Relaxed structures: CeRu2P2

Films of CeRu2P2 with (100) faces were cut to different thicknesses. Each has the bulk's composition, and bare surfaces. The in-plane lattice was held at the bulk's, and all atoms relaxed.

The (100) surface of CeRu2P2 (I4/mmm), 4.0 Å film, relaxed in r2SCAN:
10
Lattice="9.749 0 0 0 4.0539 0 0 0 15.0116" pbc="T T F"
P 2.968 2.027 6.093
P 6.781 2.027 6.093
Ce 0 0 6.651
Ru 3.348 0 7.109
Ru 6.401 0 7.109
Ru 1.526 2.027 7.903
Ru 8.223 2.027 7.903
Ce 4.874 2.027 8.361
P 1.907 0 8.919
P 7.842 0 8.919

The (100) surface of CeRu2P2 (I4/mmm), 4.0 Å film, relaxed in PBEsol:
10
Lattice="9.642 0 0 0 4.0231 0 0 0 15.0116" pbc="T T F"
P 2.968 2.012 6.092
P 6.674 2.012 6.092
Ce 0 0 6.628
Ru 3.325 0 7.13
Ru 6.317 0 7.13
Ru 1.496 2.012 7.882
Ru 8.146 2.012 7.882
Ce 4.821 2.012 8.384
P 1.853 0 8.919
P 7.789 0 8.919

The (100) surface of CeRu2P2 (I4/mmm), 6.0 Å film, relaxed in r2SCAN:
15
Lattice="9.749 0 0 0 4.0539 0 0 0 17.0231" pbc="T T F"
P 1.66 2.027 6.333
Ce 4.874 2.027 6.274
P 8.089 2.027 6.333
Ru 2.589 0 6.58
Ru 7.16 0 6.58
Ce 0 0 8.512
P 3.71 0 8.512
P 6.039 0 8.512
Ru 2.609 2.027 8.512
Ru 7.14 2.027 8.512
Ru 2.589 0 10.443
Ru 7.16 0 10.443
P 1.66 2.027 10.69
Ce 4.874 2.027 10.749
P 8.089 2.027 10.69

The (100) surface of CeRu2P2 (I4/mmm), 6.0 Å film, relaxed in PBEsol:
15
Lattice="9.642 0 0 0 4.0231 0 0 0 17.0231" pbc="T T F"
P 1.488 2.012 6.393
Ce 4.821 2.012 6.375
P 8.154 2.012 6.393
Ru 2.488 0 6.595
Ru 7.154 0 6.595
Ce 0 0 8.512
P 3.648 0 8.512
P 5.994 0 8.512
Ru 2.526 2.012 8.512
Ru 7.116 2.012 8.512
Ru 2.488 0 10.428
Ru 7.154 0 10.428
P 1.488 2.012 10.63
Ce 4.821 2.012 10.648
P 8.154 2.012 10.63

The (100) surface of CeRu2P2 (I4/mmm), 8.0 Å film, relaxed in r2SCAN:
20
Lattice="9.749 0 0 0 4.0539 0 0 0 19.0347" pbc="T T F"
Ce 4.874 2.027 6.105
P 1.867 2.027 6.337
P 7.882 2.027 6.337
Ru 2.933 0 6.655
Ru 6.816 0 6.655
Ce 0 0 7.627
Ru 2.661 2.027 8.549
Ru 7.088 2.027 8.549
P 3.739 0 8.795
P 6.01 0 8.795
P 1.136 2.027 10.24
P 8.613 2.027 10.24
Ru 2.213 0 10.486
Ru 7.536 0 10.486
Ce 4.874 2.027 11.408
Ru 1.942 2.027 12.379
Ru 7.807 2.027 12.379
P 3.007 0 12.697
P 6.741 0 12.697
Ce 0 0 12.93

The (100) surface of CeRu2P2 (I4/mmm), 8.0 Å film, relaxed in PBEsol:
20
Lattice="9.642 0 0 0 4.0231 0 0 0 19.0347" pbc="T T F"
Ce 4.821 2.012 6.141
P 1.805 2.012 6.35
P 7.837 2.012 6.35
Ru 2.89 0 6.659
Ru 6.753 0 6.659
Ce 0 0 7.732
Ru 2.623 2.012 8.548
Ru 7.019 2.012 8.548
P 3.702 0 8.789
P 5.94 0 8.789
P 1.119 2.012 10.246
P 8.523 2.012 10.246
Ru 2.198 0 10.487
Ru 7.444 0 10.487
Ce 4.821 2.012 11.303
Ru 1.932 2.012 12.375
Ru 7.711 2.012 12.375
P 3.016 0 12.684
P 6.626 0 12.684
Ce 0 0 12.893
